Relaxed structures from a DFT study of In on Li's site in LiNbO3 (R3c)

They can include metastable forms and reference structures, such as a clean host or a free molecule. Learned potentials proposed many of the starting structures, and made any amorphous part.

A periodic cell (1 In, 15 Li, 16 Nb and 48 O atoms, charge +2), relaxed in HSE06:
80
Lattice="-5.1376 -8.8986 0 -10.2753 0 0 -5.1376 -2.9662 -9.2559" pbc="T T T"
Nb -17.859 -10.337 -8.544
Nb -12.934 -10.296 -8.543
Nb -15.434 -6.053 -8.541
Nb -10.273 -5.928 -8.514
O -9.32 -10.635 -7.738
O -12.21 -8.848 -7.653
O -9.265 -7.243 -7.656
O -11.918 -6.156 -7.66
O -6.784 -6.153 -7.659
O -14.816 -4.408 -7.736
O -9.642 -4.402 -7.654
O -11.829 -2.795 -7.655
O -6.681 -2.759 -7.734
O -14.501 -10.574 -7.638
O -17.312 -8.848 -7.634
O -14.422 -7.277 -7.635
Li -10.251 -8.914 -7.001
Li -12.861 -4.457 -7.002
Li -7.701 -4.426 -7
Li -15.409 -8.9 -6.854
Nb -12.832 -7.408 -6.199
Nb -7.714 -7.404 -6.198
Nb -10.279 -2.974 -6.199
Nb -5.138 -2.963 -6.185
O -10.902 -10.331 -5.368
O -8.707 -8.733 -5.356
O -13.49 -5.89 -5.353
O -6.149 -4.274 -5.364
O -13.776 -3.185 -5.359
O -16.047 -10.349 -5.34
O -13.841 -8.722 -5.341
O -16.355 -7.621 -5.332
O -11.198 -7.613 -5.317
O -8.354 -5.882 -5.326
O -11.277 -4.295 -5.328
O -8.636 -3.169 -5.346
Li -17.973 -10.379 -4.665
Li -12.84 -10.371 -4.667
Li -15.416 -5.932 -4.664
Li -10.272 -5.928 -4.664
Nb -15.408 -8.895 -3.901
Nb -10.28 -8.866 -3.929
Nb -12.812 -4.453 -3.931
Nb -7.725 -4.466 -3.93
O -11.886 -9.124 -3.05
O -6.762 -9.118 -3.015
O -14.784 -7.385 -3.007
O -9.628 -7.373 -3.016
O -11.845 -5.768 -3.016
O -6.708 -5.732 -3.044
O -9.349 -4.656 -3.019
O -4.211 -4.666 -3.045
O -12.231 -2.941 -3.046
O -7.063 -2.918 -3.044
O -9.277 -1.3 -3.007
O -4.133 -1.317 -3.043
Li -12.859 -7.467 -2.33
Li -7.647 -7.409 -2.332
Li -5.133 -2.965 -2.349
Li -10.31 -2.92 -2.329
Nb -5.083 -5.836 -1.651
Nb -7.654 -1.575 -1.652
Nb -2.676 -1.477 -1.652
Nb -10.274 -5.927 -1.641
O -13.449 -8.851 -0.778
O -6.16 -7.224 -0.779
O -11.218 -1.721 -0.774
O -8.337 -8.871 -0.711
O -11.272 -7.241 -0.717
O -13.795 -6.139 -0.7
O -8.646 -6.136 -0.707
O -10.912 -4.413 -0.716
O -5.777 -4.392 -0.724
O -8.697 -2.782 -0.708
O -3.587 -2.804 -0.726
O -6.058 -1.698 -0.717
In -15.411 -8.897 -0.088
Li -7.664 -4.425 -0.004
Li -2.605 -4.419 -0.003
Li -5.138 -0.04 -0.007

A periodic cell (1 In, 15 Li, 16 Nb and 48 O atoms, charge +1, net moment 1 μB), relaxed in HSE06:
80
Lattice="-5.1376 -8.8986 0 -10.2753 0 0 -5.1376 -2.9662 -9.2559" pbc="T T T"
Li -7.73 -7.389 -9.245
Nb -17.818 -10.352 -8.565
Nb -15.444 -6.092 -8.598
Nb -12.938 -10.283 -8.543
Nb -10.272 -5.924 -8.514
O -9.325 -10.623 -7.727
O -9.276 -7.243 -7.658
O -11.917 -6.149 -7.658
O -14.84 -4.399 -7.701
O -6.711 -2.754 -7.73
O -14.504 -10.571 -7.634
O -17.33 -8.857 -7.599
O -12.205 -8.841 -7.649
O -14.403 -7.27 -7.642
O -6.802 -6.151 -7.631
O -9.635 -4.403 -7.649
O -11.821 -2.821 -7.636
Li -10.231 -8.932 -6.995
Li -12.889 -4.462 -7.025
Li -7.685 -4.424 -7.017
Li -15.412 -8.892 -6.865
Nb -12.839 -7.402 -6.204
Nb -7.688 -7.387 -6.235
Nb -10.283 -2.976 -6.201
Nb -5.112 -2.977 -6.218
O -10.908 -10.343 -5.38
O -13.491 -5.885 -5.351
O -6.14 -4.265 -5.354
O -8.633 -3.163 -5.351
O -16.046 -10.351 -5.338
O -13.846 -8.719 -5.345
O -8.723 -8.705 -5.343
O -16.35 -7.625 -5.328
O -11.208 -7.611 -5.321
O -8.361 -5.882 -5.326
O -11.268 -4.299 -5.319
O -13.764 -3.179 -5.345
Li -17.975 -10.356 -4.684
Li -12.829 -10.368 -4.676
Li -15.414 -5.928 -4.661
Li -10.265 -5.943 -4.669
Nb -10.265 -8.886 -3.966
Nb -7.717 -4.484 -3.967
Nb -15.407 -8.89 -3.899
Nb -12.806 -4.446 -3.929
O -11.898 -9.134 -3.057
O -4.126 -1.34 -3.056
O -6.77 -9.114 -3.024
O -14.773 -7.381 -3.011
O -9.646 -7.423 -3.003
O -11.843 -5.77 -3.027
O -6.702 -5.738 -3.047
O -9.343 -4.651 -3.038
O -4.206 -4.665 -3.046
O -12.213 -2.946 -3.033
O -7.081 -2.923 -3.014
O -9.285 -1.302 -3.015
Li -5.14 -2.974 -2.353
Li -12.828 -7.473 -2.316
Li -7.658 -7.405 -2.342
Li -10.291 -2.927 -2.334
Nb -10.229 -5.911 -1.709
Nb -7.629 -1.566 -1.676
Nb -2.686 -1.473 -1.651
Nb -5.083 -5.836 -1.642
O -13.441 -8.844 -0.776
O -6.16 -7.219 -0.777
O -11.239 -1.714 -0.769
O -8.353 -8.866 -0.717
O -11.319 -7.225 -0.669
O -13.805 -6.125 -0.692
O -8.621 -6.142 -0.715
O -10.925 -4.386 -0.669
O -5.784 -4.385 -0.724
O -3.585 -2.807 -0.721
O -8.711 -2.749 -0.693
O -6.046 -1.692 -0.712
In -15.4 -8.902 -0.053
Li -7.672 -4.411 -0.014
Li -5.15 -0.012 -0.019

A periodic cell (16 Li, 16 Nb and 48 O atoms), relaxed in DD-RSH-CAM:
80
Lattice="-5.1376 -8.8986 0 -10.2753 0 0 -5.1376 -2.9662 -9.2559" pbc="T T T"
Nb -17.98 -10.379 -8.54
Nb -12.842 -10.379 -8.54
Nb -15.411 -5.93 -8.54
Nb -10.274 -5.93 -8.54
O -14.464 -10.614 -7.665
O -9.326 -10.614 -7.665
O -17.368 -8.865 -7.663
O -12.23 -8.865 -7.663
O -14.405 -7.221 -7.661
O -9.268 -7.221 -7.661
O -11.895 -6.165 -7.665
O -6.758 -6.165 -7.665
O -14.799 -4.415 -7.663
O -9.661 -4.415 -7.663
O -11.837 -2.772 -7.661
O -6.699 -2.772 -7.661
Li -15.411 -8.899 -6.966
Li -10.274 -8.899 -6.966
Li -12.843 -4.45 -6.966
Li -7.705 -4.45 -6.966
Nb -12.845 -7.414 -6.226
Nb -7.707 -7.414 -6.226
Nb -10.276 -2.964 -6.226
Nb -5.138 -2.964 -6.226
O -16.025 -10.347 -5.351
O -10.888 -10.347 -5.351
O -13.854 -8.705 -5.351
O -8.717 -8.706 -5.351
O -13.456 -5.897 -5.351
O -8.319 -5.897 -5.351
O -11.285 -4.256 -5.351
O -6.148 -4.256 -5.351
O -16.364 -7.644 -5.344
O -11.226 -7.644 -5.344
O -13.795 -3.195 -5.344
O -8.657 -3.195 -5.344
Li -17.981 -10.381 -4.652
Li -12.843 -10.381 -4.652
Li -15.412 -5.931 -4.652
Li -10.274 -5.931 -4.652
Nb -15.411 -8.896 -3.912
Nb -10.274 -8.896 -3.912
Nb -12.842 -4.447 -3.912
Nb -7.705 -4.447 -3.912
O -11.895 -9.131 -3.037
O -6.758 -9.131 -3.037
O -14.799 -7.381 -3.035
O -9.661 -7.382 -3.035
O -11.837 -5.738 -3.033
O -6.699 -5.738 -3.033
O -9.327 -4.682 -3.037
O -4.189 -4.682 -3.037
O -12.23 -2.932 -3.035
O -7.093 -2.932 -3.035
O -9.268 -1.289 -3.033
O -4.13 -1.289 -3.033
Li -12.843 -7.416 -2.338
Li -7.705 -7.416 -2.338
Li -10.274 -2.967 -2.338
Li -5.136 -2.967 -2.338
Nb -10.276 -5.931 -1.598
Nb -5.139 -5.931 -1.598
Nb -7.707 -1.481 -1.598
Nb -2.57 -1.481 -1.598
O -13.456 -8.864 -0.723
O -8.319 -8.864 -0.723
O -11.285 -7.222 -0.723
O -6.148 -7.222 -0.723
O -13.795 -6.161 -0.717
O -8.657 -6.161 -0.717
O -10.888 -4.414 -0.723
O -5.75 -4.414 -0.723
O -8.716 -2.773 -0.723
O -3.579 -2.773 -0.723
O -11.226 -1.712 -0.717
O -6.088 -1.712 -0.717
Li -15.412 -8.897 -0.024
Li -10.274 -8.897 -0.024
Li -12.843 -4.448 -0.024
Li -7.706 -4.448 -0.024

A periodic cell (1 In, 15 Li, 16 Nb and 48 O atoms, charge +2), relaxed in DD-RSH-CAM:
80
Lattice="-5.1376 -8.8986 0 -10.2753 0 0 -5.1376 -2.9662 -9.2559" pbc="T T T"
Nb -17.862 -10.338 -8.546
Nb -12.932 -10.298 -8.544
Nb -15.435 -6.05 -8.543
Nb -10.273 -5.929 -8.512
O -9.307 -10.651 -7.739
O -12.234 -8.848 -7.655
O -9.256 -7.221 -7.653
O -11.903 -6.174 -7.657
O -6.771 -6.174 -7.66
O -14.836 -4.412 -7.738
O -9.665 -4.405 -7.651
O -11.817 -2.774 -7.656
O -6.674 -2.739 -7.736
O -14.483 -10.592 -7.636
O -17.338 -8.856 -7.631
O -14.415 -7.251 -7.632
Li -10.251 -8.912 -7.006
Li -12.86 -4.457 -7.007
Li -7.702 -4.426 -7.006
Li -15.409 -8.899 -6.858
Nb -12.833 -7.407 -6.198
Nb -7.715 -7.405 -6.198
Nb -10.277 -2.974 -6.199
Nb -5.138 -2.963 -6.191
O -10.883 -10.338 -5.364
O -8.717 -8.71 -5.351
O -6.153 -4.254 -5.361
O -13.791 -3.2 -5.356
O -16.025 -10.352 -5.341
O -13.849 -8.702 -5.342
O -16.368 -7.639 -5.334
O -11.211 -7.633 -5.317
O -13.464 -5.893 -5.348
O -8.331 -5.884 -5.325
O -11.287 -4.273 -5.326
O -8.651 -3.19 -5.342
Li -17.971 -10.376 -4.67
Li -12.844 -10.372 -4.673
Li -15.413 -5.935 -4.67
Li -10.273 -5.928 -4.676
Nb -15.409 -8.895 -3.905
Nb -10.284 -8.867 -3.926
Nb -7.722 -4.468 -3.928
Nb -12.812 -4.45 -3.928
O -11.876 -9.14 -3.046
O -6.748 -9.131 -3.017
O -14.802 -7.39 -3.01
O -9.657 -7.375 -3.014
O -11.832 -5.743 -3.014
O -6.699 -5.715 -3.041
O -9.333 -4.681 -3.017
O -4.198 -4.686 -3.04
O -12.249 -2.942 -3.043
O -7.088 -2.921 -3.039
O -9.272 -1.282 -3.01
O -4.122 -1.295 -3.038
Li -5.134 -2.965 -2.354
Li -12.861 -7.47 -2.336
Li -7.644 -7.409 -2.338
Li -10.311 -2.916 -2.335
Nb -10.275 -5.926 -1.64
Nb -5.082 -5.84 -1.648
Nb -7.658 -1.574 -1.649
Nb -2.672 -1.475 -1.649
O -13.44 -8.861 -0.773
O -6.156 -7.212 -0.773
O -11.23 -1.723 -0.768
O -8.319 -8.871 -0.712
O -11.285 -7.22 -0.716
O -13.804 -6.155 -0.703
O -8.658 -6.159 -0.707
O -10.887 -4.411 -0.715
O -5.753 -4.398 -0.719
O -8.707 -2.766 -0.711
O -3.593 -2.78 -0.722
O -6.075 -1.716 -0.713
In -15.411 -8.897 -0.079
Li -7.659 -4.422 -0.01
Li -2.61 -4.416 -0.009
Li -5.139 -0.045 -0.013

A periodic cell (1 In, 15 Li, 16 Nb and 48 O atoms, charge +1, net moment 1 μB), relaxed in DD-RSH-CAM:
80
Lattice="-5.1376 -8.8986 0 -10.2753 0 0 -5.1376 -2.9662 -9.2559" pbc="T T T"
Li -7.733 -7.383 -9.252
Nb -17.807 -10.341 -8.566
Nb -15.468 -6.101 -8.584
Nb -12.944 -10.289 -8.546
Nb -10.272 -5.926 -8.514
O -9.322 -10.656 -7.742
O -12.233 -8.849 -7.652
O -9.268 -7.224 -7.658
O -11.904 -6.165 -7.657
O -14.853 -4.396 -7.734
O -6.701 -2.738 -7.745
O -14.497 -10.585 -7.636
O -17.341 -8.852 -7.603
O -14.404 -7.248 -7.629
O -6.792 -6.159 -7.625
O -9.658 -4.409 -7.649
O -11.821 -2.796 -7.627
Li -10.228 -8.945 -7.011
Li -12.892 -4.462 -7.031
Li -7.688 -4.42 -7.022
Li -15.411 -8.893 -6.855
Nb -12.839 -7.403 -6.205
Nb -7.703 -7.397 -6.212
Nb -10.282 -2.974 -6.203
Nb -5.109 -2.975 -6.222
O -10.881 -10.35 -5.384
O -8.725 -8.706 -5.359
O -6.144 -4.253 -5.37
O -8.64 -3.174 -5.362
O -16.026 -10.353 -5.335
O -13.855 -8.7 -5.342
O -16.368 -7.639 -5.323
O -11.219 -7.632 -5.322
O -13.465 -5.891 -5.347
O -8.334 -5.886 -5.327
O -11.275 -4.277 -5.314
O -13.778 -3.201 -5.343
Li -17.972 -10.363 -4.68
Li -12.825 -10.364 -4.683
Li -15.411 -5.928 -4.66
Li -10.261 -5.938 -4.685
Nb -10.273 -8.883 -3.95
Nb -7.712 -4.459 -3.953
Nb -15.406 -8.893 -3.898
Nb -12.805 -4.448 -3.925
O -11.884 -9.148 -3.059
O -9.319 -4.636 -3.063
O -4.118 -1.321 -3.052
O -6.753 -9.127 -3.019
O -14.797 -7.391 -3.004
O -9.641 -7.431 -3.024
O -11.828 -5.751 -3.024
O -6.697 -5.711 -3.046
O -4.191 -4.685 -3.037
O -12.235 -2.948 -3.031
O -7.073 -2.912 -3.035
O -9.28 -1.287 -3.01
Li -5.132 -2.972 -2.356
Li -12.826 -7.478 -2.305
Li -7.643 -7.402 -2.338
Li -10.302 -2.92 -2.324
Nb -10.224 -5.913 -1.712
Nb -7.649 -1.567 -1.658
Nb -5.088 -5.844 -1.64
Nb -2.677 -1.468 -1.648
O -13.45 -8.863 -0.776
O -6.153 -7.222 -0.775
O -11.241 -1.69 -0.764
O -8.339 -8.872 -0.719
O -11.346 -7.241 -0.663
O -8.63 -6.156 -0.707
O -13.826 -6.14 -0.685
O -5.761 -4.391 -0.723
O -8.707 -2.752 -0.712
O -3.594 -2.779 -0.72
O -6.072 -1.709 -0.709
O -10.925 -4.355 -0.648
In -15.399 -8.894 -0.049
Li -7.665 -4.416 -0.009
Li -5.159 -0.02 -0.025
